Cs2LiCoF6 (P-3m1)

The starting structure is that of Cs2LiCrF6 (P-3m1), with Cr replaced by Co.

VASP relaxed the atoms and the lattice in PBE+U, with PBE PAW potentials (Li_sv, F, Co, Cs_sv), a 520 eV cutoff, Gaussian smearing of 0.05 eV, U = 3.32 eV on Co d and 4×4×5 k-points along the computed cell's own vectors. r2SCAN was run once at that geometry, with no U, from the same starting spins. The spins are collinear and spin–orbit coupling is left out, so no moment has an orbital part. An atom's moment is the part within a sphere round it, so the atoms' moments needn't add up to the cell's. In a test, such moments on V to Ni lay typically 0.2 to 0.4 μB from measured ordered moments. In a test, a search of spin orders like the one below ended with antiparallel spins for three in four known antiferromagnets, and with parallel ones for seven in eight ferromagnets.

Computing times, on virtual CPUs of a shared Intel Xeon server
Method | k-points | Work | Runs | Total CPU time
PBE+U (VASP) | 4×4×5 | 1 cell of 10 atoms, relaxed | 17 | 5.2 h
r2SCAN (VASP) | 4×4×5 | 1 cell of 10 atoms, fixed geometry | 1 | 11 min
A total includes any relaxation, mostly from another method's geometry, and further runs for band edges, spin states, other properties or references, whose cells and meshes can differ.

The PBE+U formation energy is against the pure elements, each relaxed by the same method but with no U on Co. It includes the fitted corrections of Wang et al. (2021) that the Materials Project uses: −0.462 eV for each F and −1.638 eV for each Co. In a test on known compounds, such values lay typically 0.05 eV per atom from measured enthalpies, and over 0.18 in one case of ten. It doesn't show whether the crystal is stable against other compounds.

The crystal is trigonal, P-3m1 (No. 164), with a = 6.371 Å, c = 5.091 Å. These and the sites are of the conventional cell, and the computed one has 10 atoms.

Element | Site | Position | Spin moment in PBE+U (μB) | Spin moment in r2SCAN (μB)
Li | 1a | 0, 0, 0 | 0.00 | 0.00
F | 6i | 0.2791, 0.1395, 0.2702 | 0.11 | 0.12
Co | 1b | 0, 0, 1/2 | 3.23 | 3.20
Cs | 2d | 1/3, 2/3, 0.2356 | 0.00 | 0.00

Net spin moment of the 10-atom cell: PBE+U gives 4.00 μB, r2SCAN gives 4.00 μB
Formation energy: PBE+U gives −2.798 eV/atom
Volume: PBE+U gives 17.90 Å³ per atom

In PBE+U the state given has parallel spins, and a gap at the computed k-points. Its spins started with sizes of 4 μB on Co. The crystal was first relaxed from a start with parallel spins, and two other patterns of signs were then tried at that geometry. The first state is the one given. The nearest other had antiparallel spins that cancel, and lay within 1 meV per atom of Co of it, above or below. So small a difference leaves the true order open. The same was done from low starting moments on Co, which ended 12 meV per atom higher, with no moment on Co. The relaxation kept the symmetry of the atoms and their starting spins. Any distortions of under 0.02 Å were then averaged out.